Relaxed structures: TaNbN2

In TaNbN2, every Nb atom was replaced by Ti, V or W. Each began in the structure of TaNbN2, and the atoms and the lattice relaxed within its symmetry.

TaNbN2 (P31m), relaxed in PBEsol (our DFT code):
{"group": "P31m", "cell": {"a": 5.186, "c": 5.789}, "sites": [["N", "3c", 0, 0.3916, 0.0021], ["N", "3c", 0, 0.3939, 0.4978], ["Nb", "1a", 0, 0, 0.4975], ["Nb", "2b", "1/3", "2/3", 0.7491], ["Ta", "1a", 0, 0, 0.0029], ["Ta", "2b", "1/3", "2/3", 0.2508]]}

TaNbN2 (P31m), relaxed in vdW-DF-cx (VASP):
{"group": "P31m", "cell": {"a": 5.217, "c": 5.825}, "sites": [["N", "3c", 0, 0.3905, 0.0042], ["N", "3c", 0, 0.3948, 0.4957], ["Nb", "1a", 0, 0, 0.4963], ["Nb", "2b", "1/3", "2/3", 0.749], ["Ta", "1a", 0, 0, 0.0043], ["Ta", "2b", "1/3", "2/3", 0.2509]]}

TaNbN2 (P31m), relaxed in BEEF-vdW (VASP):
{"group": "P31m", "cell": {"a": 5.237, "c": 5.855}, "sites": [["N", "3c", 0, 0.3903, 0.0023], ["N", "3c", 0, 0.3925, 0.4976], ["Nb", "1a", 0, 0, 0.4969], ["Nb", "2b", "1/3", "2/3", 0.7489], ["Ta", "1a", 0, 0, 0.0036], ["Ta", "2b", "1/3", "2/3", 0.251]]}

TaNbN2 (P31m), relaxed in r2SCAN (our DFT code):
{"group": "P31m", "cell": {"a": 5.212, "c": 5.822}, "sites": [["N", "3c", 0, 0.3901, 0.0029], ["N", "3c", 0, 0.3932, 0.497], ["Nb", "1a", 0, 0, 0.4966], ["Nb", "2b", "1/3", "2/3", 0.749], ["Ta", "1a", 0, 0, 0.0039], ["Ta", "2b", "1/3", "2/3", 0.2509]]}

TaNbN2 (P31m), relaxed in HSE06 (our DFT code):
{"group": "P31m", "cell": {"a": 5.186, "c": 5.799}, "sites": [["N", "3c", 0, 0.3913, 0.0021], ["N", "3c", 0, 0.3932, 0.4979], ["Nb", "1a", 0, 0, 0.4966], ["Nb", "2b", "1/3", "2/3", 0.7489], ["Ta", "1a", 0, 0, 0.0038], ["Ta", "2b", "1/3", "2/3", 0.251]]}

TaNbN2 (P31m), relaxed in HISS (our DFT code):
{"group": "P31m", "cell": {"a": 5.168, "c": 5.788}, "sites": [["N", "3c", 0, 0.3916, 0.0022], ["N", "3c", 0, 0.3934, 0.4977], ["Nb", "1a", 0, 0, 0.4963], ["Nb", "2b", "1/3", "2/3", 0.749], ["Ta", "1a", 0, 0, 0.0041], ["Ta", "2b", "1/3", "2/3", 0.2509]]}

TaTiN2 (P31m), relaxed in vdW-DF-cx (VASP):
{"group": "P31m", "cell": {"a": 5.13, "c": 5.722}, "sites": [["N", "3c", 0, 0.3896, 0.504], ["N", "3c", 0, 0.3937, 0.9962], ["Ta", "1a", 0, 0, 0.0042], ["Ta", "2b", "1/3", "2/3", 0.2526], ["Ti", "1a", 0, 0, 0.4953], ["Ti", "2b", "1/3", "2/3", 0.7473]]}

TaTiN2 (P31m), relaxed in BEEF-vdW (VASP):
{"group": "P31m", "cell": {"a": 5.173, "c": 5.77}, "sites": [["N", "3c", 0, 0.3883, 0.5035], ["N", "3c", 0, 0.3915, 0.9967], ["Ta", "1a", 0, 0, 0.0059], ["Ta", "2b", "1/3", "2/3", 0.2528], ["Ti", "1a", 0, 0, 0.4939], ["Ti", "2b", "1/3", "2/3", 0.747]]}

TaTiN2 (P31m), relaxed in r2SCAN (our DFT code):
{"group": "P31m", "cell": {"a": 5.141, "c": 5.733}, "sites": [["N", "3c", 0, 0.3888, 0.5038], ["N", "3c", 0, 0.3919, 0.9965], ["Ta", "1a", 0, 0, 0.0063], ["Ta", "2b", "1/3", "2/3", 0.2527], ["Ti", "1a", 0, 0, 0.4937], ["Ti", "2b", "1/3", "2/3", 0.7469]]}

TaTiN2 (P31m), relaxed in HSE06 (our DFT code):
{"group": "P31m", "cell": {"a": 5.116, "c": 5.718}, "sites": [["N", "3c", 0, 0.3881, 0.5054], ["N", "3c", 0, 0.393, 0.995], ["Ta", "1a", 0, 0, 0.0075], ["Ta", "2b", "1/3", "2/3", 0.2526], ["Ti", "1a", 0, 0, 0.4924], ["Ti", "2b", "1/3", "2/3", 0.7468]]}

TaTiN2 (P31m), relaxed in HISS (our DFT code):
{"group": "P31m", "cell": {"a": 5.1, "c": 5.702}, "sites": [["N", "3c", 0, 0.3884, 0.5064], ["N", "3c", 0, 0.393, 0.9941], ["Ta", "1a", 0, 0, 0.0096], ["Ta", "2b", "1/3", "2/3", 0.2526], ["Ti", "1a", 0, 0, 0.4906], ["Ti", "2b", "1/3", "2/3", 0.7465]]}

TaVN2 (P31m), relaxed in PBEsol (our DFT code):
{"group": "P31m", "cell": {"a": 5.044, "c": 5.544}, "sites": [["N", "3c", 0, 0.3803, 0.5103], ["N", "3c", 0, 0.3964, 0.9902], ["Ta", "1a", 0, 0, 0.9982], ["Ta", "2b", "1/3", "2/3", 0.2537], ["V", "1a", 0, 0, 0.4962], ["V", "2b", "1/3", "2/3", 0.7483]]}

TaVN2 (P31m), relaxed in r2SCAN (our DFT code):
{"group": "P31m", "cell": {"a": 5.071, "c": 5.574}, "sites": [["N", "3c", 0, 0.3793, 0.5091], ["N", "3c", 0, 0.3945, 0.9915], ["Ta", "1a", 0, 0, 0.0008], ["Ta", "2b", "1/3", "2/3", 0.2538], ["V", "1a", 0, 0, 0.4933], ["V", "2b", "1/3", "2/3", 0.7483]]}

TaVN2 (P31m), relaxed in HSE06 (our DFT code):
{"group": "P31m", "cell": {"a": 5.045, "c": 5.547}, "sites": [["N", "3c", 0, 0.3785, 0.5098], ["N", "3c", 0, 0.3953, 0.991], ["Ta", "1a", 0, 0, 0.0024], ["Ta", "2b", "1/3", "2/3", 0.2539], ["V", "1a", 0, 0, 0.49], ["V", "2b", "1/3", "2/3", 0.7489]]}

TaVN2 (P31m), relaxed in HISS (our DFT code):
{"group": "P31m", "cell": {"a": 5.03, "c": 5.527}, "sites": [["N", "3c", 0, 0.3778, 0.5095], ["N", "3c", 0, 0.3948, 0.9915], ["Ta", "1a", 0, 0, 0.0043], ["Ta", "2b", "1/3", "2/3", 0.254], ["V", "1a", 0, 0, 0.4863], ["V", "2b", "1/3", "2/3", 0.7492]]}

TaWN2 (P31m), relaxed in PBEsol (our DFT code):
{"group": "P31m", "cell": {"a": 5.14, "c": 5.755}, "sites": [["N", "3c", 0, 0.3881, 0.5046], ["N", "3c", 0, 0.3945, 0.9946], ["Ta", "1a", 0, 0, 0.9857], ["Ta", "2b", "1/3", "2/3", 0.2491], ["W", "1a", 0, 0, 0.519], ["W", "2b", "1/3", "2/3", 0.7498]]}

TaWN2 (P31m), relaxed in r2SCAN (our DFT code):
{"group": "P31m", "cell": {"a": 5.167, "c": 5.773}, "sites": [["N", "3c", 0, 0.3868, 0.5046], ["N", "3c", 0, 0.3925, 0.9947], ["Ta", "1a", 0, 0, 0.9845], ["Ta", "2b", "1/3", "2/3", 0.249], ["W", "1a", 0, 0, 0.5194], ["W", "2b", "1/3", "2/3", 0.7501]]}

TaWN2 (P31m), relaxed in HSE06 (our DFT code):
{"group": "P31m", "cell": {"a": 5.148, "c": 5.747}, "sites": [["N", "3c", 0, 0.3879, 0.5052], ["N", "3c", 0, 0.3939, 0.9939], ["Ta", "1a", 0, 0, 0.9836], ["Ta", "2b", "1/3", "2/3", 0.2487], ["W", "1a", 0, 0, 0.5214], ["W", "2b", "1/3", "2/3", 0.75]]}

TaWN2 (P31m), relaxed in HISS (our DFT code):
{"group": "P31m", "cell": {"a": 5.133, "c": 5.724}, "sites": [["N", "3c", 0, 0.3883, 0.5052], ["N", "3c", 0, 0.3939, 0.9941], ["Ta", "1a", 0, 0, 0.9836], ["Ta", "2b", "1/3", "2/3", 0.2487], ["W", "1a", 0, 0, 0.5208], ["W", "2b", "1/3", "2/3", 0.7501]]}

TaVN2 (P31m), held on the lattice of TaNbN2, relaxed in PBEsol (our DFT code):
{"group": "P31m", "cell": {"a": 5.186, "c": 5.789}, "sites": [["N", "3c", 0, 0.3777, 0.506], ["N", "3c", 0, 0.3909, 0.9941], ["Ta", "1a", 0, 0, 0.0033], ["Ta", "2b", "1/3", "2/3", 0.2539], ["V", "1a", 0, 0, 0.4923], ["V", "2b", "1/3", "2/3", 0.7481]]}

TaVN2 (P31m), held on the lattice of TaNbN2, relaxed in r2SCAN (our DFT code):
{"group": "P31m", "cell": {"a": 5.213, "c": 5.822}, "sites": [["N", "3c", 0, 0.3763, 0.5042], ["N", "3c", 0, 0.3887, 0.996], ["Ta", "1a", 0, 0, 0.0076], ["Ta", "2b", "1/3", "2/3", 0.2541], ["V", "1a", 0, 0, 0.4877], ["V", "2b", "1/3", "2/3", 0.7479]]}

TaVN2 (P31m), held on the lattice of TaNbN2, relaxed in HSE06 (our DFT code):
{"group": "P31m", "cell": {"a": 5.186, "c": 5.799}, "sites": [["N", "3c", 0, 0.375, 0.5047], ["N", "3c", 0, 0.3895, 0.9956], ["Ta", "1a", 0, 0, 0.0103], ["Ta", "2b", "1/3", "2/3", 0.2541], ["V", "1a", 0, 0, 0.4831], ["V", "2b", "1/3", "2/3", 0.7488]]}

TaVN2 (P31m), held on the lattice of TaNbN2, relaxed in HISS (our DFT code):
{"group": "P31m", "cell": {"a": 5.168, "c": 5.788}, "sites": [["N", "3c", 0, 0.3739, 0.5038], ["N", "3c", 0, 0.3888, 0.9967], ["Ta", "1a", 0, 0, 0.0139], ["Ta", "2b", "1/3", "2/3", 0.2542], ["V", "1a", 0, 0, 0.4779], ["V", "2b", "1/3", "2/3", 0.7492]]}
